Relaxed structures: Ag4Zn3

One point defect at a time was put into Ag4Zn3: Zn vacancy (next to 8 Ag and 4 Zn); Ag-on-Zn antisite (next to 4 Ag and 8 Zn); Ag vacancy (site 1 of 2). The perfect cell has 35 atoms. Its lattice was held, and the atoms relaxed.

Ag4Zn3 (I4/mmm), relaxed in r2SCAN:
{"group": "I4/mmm", "cell": {"a": 3.041, "c": 23.92}, "sites": [["Ag", "4e", 0, 0, 0.1497], ["Ag", "4e", 0, 0, 0.4312], ["Zn", "2a", 0, 0, 0], ["Zn", "4e", 0, 0, 0.2819]]}

Ag4Zn3 (I4/mmm), relaxed in r2SCAN+D3(BJ)-ATM:
{"group": "I4/mmm", "cell": {"a": 3.027, "c": 23.831}, "sites": [["Ag", "4e", 0, 0, 0.1496], ["Ag", "4e", 0, 0, 0.4312], ["Zn", "2a", 0, 0, 0], ["Zn", "4e", 0, 0, 0.2819]]}

A neutral Zn vacancy (next to 8 Ag and 4 Zn) in Ag4Zn3 (I4/mmm), 35-atom cell, relaxed in r2SCAN:
{"group": "I4/m", "cell": {"a": 6.8, "c": 23.92}, "sites": [["Ag", "4e", 0, 0, 0.1498], ["Ag", "4e", 0, 0, 0.4306], ["Ag", "16i", 0.0983, 0.2896, 0.0659], ["Ag", "16i", 0.101, 0.3028, 0.3521], ["Zn", "4e", 0, 0, 0.2832], ["Zn", "8h", 0.0935, 0.3005, 0.5], ["Zn", "16i", 0.1008, 0.3006, 0.2179]]}

A neutral Zn vacancy (next to 8 Ag and 4 Zn) in Ag4Zn3 (I4/mmm), 35-atom cell, relaxed in PBEsol:
{"group": "I4/m", "cell": {"a": 6.797, "c": 23.323}, "sites": [["Ag", "4e", 0, 0, 0.1501], ["Ag", "4e", 0, 0, 0.4312], ["Ag", "16i", 0.0983, 0.2889, 0.0658], ["Ag", "16i", 0.1003, 0.3027, 0.3524], ["Zn", "4e", 0, 0, 0.2836], ["Zn", "8h", 0.094, 0.3014, 0.5], ["Zn", "16i", 0.1012, 0.301, 0.2173]]}

A neutral Ag-on-Zn antisite (next to 4 Ag and 8 Zn) in Ag4Zn3 (I4/mmm), 35-atom cell, relaxed in r2SCAN:
{"group": "I4", "cell": {"a": 6.8, "c": 23.92}, "sites": [["Ag", "2a", 0, 0, 0.0766], ["Ag", "2a", 0, 0, 0.2314], ["Ag", "2a", 0, 0, 0.3678], ["Ag", "2a", 0, 0, 0.6504], ["Ag", "2a", 0, 0, 0.9502], ["Ag", "8c", 0.0988, 0.2999, 0.8686], ["Ag", "8c", 0.1008, 0.2987, 0.7321], ["Ag", "8c", 0.1012, 0.3038, 0.1524], ["Ag", "8c", 0.1029, 0.297, 0.4482], ["Zn", "2a", 0, 0, 0.519], ["Zn", "2a", 0, 0, 0.8005], ["Zn", "8c", 0.0997, 0.3002, 0.3001], ["Zn", "8c", 0.1017, 0.3118, 0.0164], ["Zn", "8c", 0.1055, 0.3012, 0.5831]]}

A neutral Ag-on-Zn antisite (next to 4 Ag and 8 Zn) in Ag4Zn3 (I4/mmm), 35-atom cell, relaxed in PBEsol:
{"group": "I4", "cell": {"a": 6.797, "c": 23.323}, "sites": [["Ag", "2a", 0, 0, 0.0769], ["Ag", "2a", 0, 0, 0.2316], ["Ag", "2a", 0, 0, 0.3675], ["Ag", "2a", 0, 0, 0.6503], ["Ag", "2a", 0, 0, 0.9495], ["Ag", "8c", 0.0989, 0.3, 0.8683], ["Ag", "8c", 0.1006, 0.2986, 0.7324], ["Ag", "8c", 0.1013, 0.3038, 0.1527], ["Ag", "8c", 0.1021, 0.297, 0.4481], ["Zn", "2a", 0, 0, 0.5189], ["Zn", "2a", 0, 0, 0.8006], ["Zn", "8c", 0.0997, 0.3, 0.3001], ["Zn", "8c", 0.1013, 0.3103, 0.0159], ["Zn", "8c", 0.1061, 0.3023, 0.5836]]}

A neutral Ag vacancy (site 1 of 2) in Ag4Zn3 (I4/mmm), 35-atom cell, relaxed in r2SCAN:
{"group": "I4", "cell": {"a": 6.8, "c": 23.92}, "sites": [["Ag", "2a", 0, 0, 0.2343], ["Ag", "2a", 0, 0, 0.3674], ["Ag", "2a", 0, 0, 0.645], ["Ag", "8c", 0.0825, 0.2956, 0.4516], ["Ag", "8c", 0.0992, 0.2891, 0.8741], ["Ag", "8c", 0.1007, 0.2983, 0.7316], ["Ag", "8c", 0.1046, 0.3005, 0.1509], ["Zn", "2a", 0, 0, 0.0847], ["Zn", "2a", 0, 0, 0.5237], ["Zn", "2a", 0, 0, 0.8018], ["Zn", "8c", 0.0929, 0.2631, 0.0091], ["Zn", "8c", 0.1, 0.3174, 0.5784], ["Zn", "8c", 0.1005, 0.308, 0.3028]]}

A neutral Ag vacancy (site 1 of 2) in Ag4Zn3 (I4/mmm), 35-atom cell, relaxed in PBEsol:
{"group": "I4", "cell": {"a": 6.797, "c": 23.323}, "sites": [["Ag", "2a", 0, 0, 0.2343], ["Ag", "2a", 0, 0, 0.3672], ["Ag", "2a", 0, 0, 0.6455], ["Ag", "8c", 0.0806, 0.2948, 0.4514], ["Ag", "8c", 0.0987, 0.2868, 0.8741], ["Ag", "8c", 0.1012, 0.2984, 0.7321], ["Ag", "8c", 0.1049, 0.3011, 0.1513], ["Zn", "2a", 0, 0, 0.0857], ["Zn", "2a", 0, 0, 0.5239], ["Zn", "2a", 0, 0, 0.8012], ["Zn", "8c", 0.0915, 0.2606, 0.0076], ["Zn", "8c", 0.0992, 0.308, 0.3031], ["Zn", "8c", 0.1, 0.3179, 0.5787]]}

A neutral Ag vacancy (site 1 of 2) in Ag4Zn3 (I4/mmm), 35-atom cell, relaxed in r2SCAN+D3(BJ)-ATM:
{"group": "I4", "cell": {"a": 6.769, "c": 23.831}, "sites": [["Ag", "2a", 0, 0, 0.2342], ["Ag", "2a", 0, 0, 0.3675], ["Ag", "2a", 0, 0, 0.6453], ["Ag", "8c", 0.0829, 0.2958, 0.4515], ["Ag", "8c", 0.0991, 0.2889, 0.8741], ["Ag", "8c", 0.1008, 0.2985, 0.7317], ["Ag", "8c", 0.1046, 0.3006, 0.1509], ["Zn", "2a", 0, 0, 0.0847], ["Zn", "2a", 0, 0, 0.5236], ["Zn", "2a", 0, 0, 0.8016], ["Zn", "8c", 0.0931, 0.2635, 0.0094], ["Zn", "8c", 0.0997, 0.317, 0.5783], ["Zn", "8c", 0.1004, 0.3079, 0.3028]]}
